Zr4SiC5 (R3m)

This crystal was modelled from Ge4SiC5 (R3m; itself made from C by substitution) by replacing Ge by Zr.

The geometry is from r2SCAN+rVV10 (VASP, 520 eV cutoff) under symmetry constraints.

Computing times, on virtual CPUs of a shared Intel Xeon server
Method | k-points | One run
r2SCAN+rVV10 (VASP) | 10×10×10 | 3.3 min on 6 CPUs
One run is the wall time to compute the 10-atom cell from scratch, at fixed geometry with those k-points, plus any analysis of its bands, orbitals and charges, which differs between methods.

An atom moved by 0.9 Å as the cell relaxed, so its bonds may not be those that it was built with. A machine-learned potential finds that this structure, once disturbed, distorts and gains at least 647 meV per atom. The formation energy's elemental references include diamond-cubic C. The density of states is a broadened average over interpolated bands, and can be 20% or more from the value at the Fermi level itself.

Property | r2SCAN+rVV10
Formation energy (eV/atom) | 0.173
Volume per atom (Å³) | 15.13
Density of states at E_F (states/eV per atom) | 0.54

It has no band gap in r2SCAN+rVV10, and the states at the Fermi level are mainly Zr d and C p.

In r2SCAN+rVV10 it is unstable against its elements.

The crystal is trigonal (R3m). Its primitive cell in POSCAR format:
Zr4SiC5
1.0
-3.4211 0 0
1.7105 -2.9628 0
1.7105 0.9876 14.9311
C Si Zr
5 1 4
Direct
0.2906 0.6453 0.9359
0.2294 0.6147 0.8441
0.4253 0.2126 0.6379
0.7467 0.3734 0.1201
0.1086 0.0543 0.1629
0.6014 0.8007 0.4021
0.011 0.0055 0.0165
0.5213 0.2607 0.782
0.7236 0.8618 0.5854
0.8422 0.4211 0.2633